Relaxed structures: WMo5N3

In WMo5N3, every W atom was replaced by V or Nb. Each began in the structure of WMo5N3, and the atoms and the lattice relaxed within its symmetry.

WMo5N3 (P3m1), relaxed in HSE12s:
{"group": "P3m1", "cell": {"a": 2.85, "c": 14.905}, "sites": [["Mo", "1a", 0, 0, 0.0901], ["Mo", "1b", "1/3", "2/3", 0.2427], ["Mo", "1b", "1/3", "2/3", 0.7584], ["Mo", "1c", "2/3", "1/3", 0.4223], ["Mo", "1c", "2/3", "1/3", 0.9104], ["N", "1a", 0, 0, 0.3328], ["N", "1b", "1/3", "2/3", 0.0003], ["N", "1c", "2/3", "1/3", 0.6668], ["W", "1a", 0, 0, 0.5762]]}

VMo5N3 (P3m1), relaxed in PBEsol:
{"group": "P3m1", "cell": {"a": 2.869, "c": 14.547}, "sites": [["Mo", "1a", 0, 0, 0.0897], ["Mo", "1b", "1/3", "2/3", 0.2458], ["Mo", "1b", "1/3", "2/3", 0.7497], ["Mo", "1c", "2/3", "1/3", 0.4283], ["Mo", "1c", "2/3", "1/3", 0.9067], ["N", "1a", 0, 0, 0.3374], ["N", "1b", "1/3", "2/3", 0.9982], ["N", "1c", "2/3", "1/3", 0.6602], ["V", "1a", 0, 0, 0.5839]]}

VMo5N3 (P3m1), relaxed in r2SCAN+SOC:
{"group": "P3m1", "cell": {"a": 2.87, "c": 14.785}, "sites": [["Mo", "1a", 0, 0, 0.0903], ["Mo", "1b", "1/3", "2/3", 0.2451], ["Mo", "1b", "1/3", "2/3", 0.7507], ["Mo", "1c", "2/3", "1/3", 0.4286], ["Mo", "1c", "2/3", "1/3", 0.9063], ["N", "1a", 0, 0, 0.3369], ["N", "1b", "1/3", "2/3", 0.9985], ["N", "1c", "2/3", "1/3", 0.6605], ["V", "1a", 0, 0, 0.5831]]}

VMo5N3 (P3m1), relaxed in HSE06:
{"group": "P3m1", "cell": {"a": 2.84, "c": 14.789}, "sites": [["Mo", "1a", 0, 0, 0.09], ["Mo", "1b", "1/3", "2/3", 0.2451], ["Mo", "1b", "1/3", "2/3", 0.7509], ["Mo", "1c", "2/3", "1/3", 0.4277], ["Mo", "1c", "2/3", "1/3", 0.9073], ["N", "1a", 0, 0, 0.3359], ["N", "1b", "1/3", "2/3", 0.999], ["N", "1c", "2/3", "1/3", 0.6613], ["V", "1a", 0, 0, 0.5828]]}

VMo5N3 (P3m1), relaxed in HSE12s:
{"group": "P3m1", "cell": {"a": 2.826, "c": 14.803}, "sites": [["Mo", "1a", 0, 0, 0.09], ["Mo", "1b", "1/3", "2/3", 0.2452], ["Mo", "1b", "1/3", "2/3", 0.7509], ["Mo", "1c", "2/3", "1/3", 0.4276], ["Mo", "1c", "2/3", "1/3", 0.9075], ["N", "1a", 0, 0, 0.3358], ["N", "1b", "1/3", "2/3", 0.9991], ["N", "1c", "2/3", "1/3", 0.6613], ["V", "1a", 0, 0, 0.5826]]}

NbMo5N3 (P3m1), relaxed in PBEsol:
{"group": "P3m1", "cell": {"a": 2.889, "c": 14.919}, "sites": [["Mo", "1a", 0, 0, 0.0893], ["Mo", "1b", "1/3", "2/3", 0.2406], ["Mo", "1b", "1/3", "2/3", 0.7594], ["Mo", "1c", "2/3", "1/3", 0.4172], ["Mo", "1c", "2/3", "1/3", 0.9117], ["N", "1a", 0, 0, 0.3292], ["N", "1b", "1/3", "2/3", 0.0005], ["N", "1c", "2/3", "1/3", 0.6727], ["Nb", "1a", 0, 0, 0.5795]]}

NbMo5N3 (P3m1), relaxed in r2SCAN+SOC:
{"group": "P3m1", "cell": {"a": 2.893, "c": 15.162}, "sites": [["Mo", "1a", 0, 0, 0.0896], ["Mo", "1b", "1/3", "2/3", 0.2398], ["Mo", "1b", "1/3", "2/3", 0.76], ["Mo", "1c", "2/3", "1/3", 0.4175], ["Mo", "1c", "2/3", "1/3", 0.9114], ["N", "1a", 0, 0, 0.3286], ["N", "1b", "1/3", "2/3", 0.0005], ["N", "1c", "2/3", "1/3", 0.6732], ["Nb", "1a", 0, 0, 0.5793]]}

NbMo5N3 (P3m1), relaxed in HSE06:
{"group": "P3m1", "cell": {"a": 2.868, "c": 15.124}, "sites": [["Mo", "1a", 0, 0, 0.089], ["Mo", "1b", "1/3", "2/3", 0.24], ["Mo", "1b", "1/3", "2/3", 0.7599], ["Mo", "1c", "2/3", "1/3", 0.417], ["Mo", "1c", "2/3", "1/3", 0.912], ["N", "1a", 0, 0, 0.328], ["N", "1b", "1/3", "2/3", 0.0006], ["N", "1c", "2/3", "1/3", 0.6738], ["Nb", "1a", 0, 0, 0.5798]]}

NbMo5N3 (P3m1), relaxed in HSE12s:
{"group": "P3m1", "cell": {"a": 2.859, "c": 15.102}, "sites": [["Mo", "1a", 0, 0, 0.0889], ["Mo", "1b", "1/3", "2/3", 0.2401], ["Mo", "1b", "1/3", "2/3", 0.7598], ["Mo", "1c", "2/3", "1/3", 0.417], ["Mo", "1c", "2/3", "1/3", 0.912], ["N", "1a", 0, 0, 0.328], ["N", "1b", "1/3", "2/3", 0.0006], ["N", "1c", "2/3", "1/3", 0.6738], ["Nb", "1a", 0, 0, 0.5799]]}
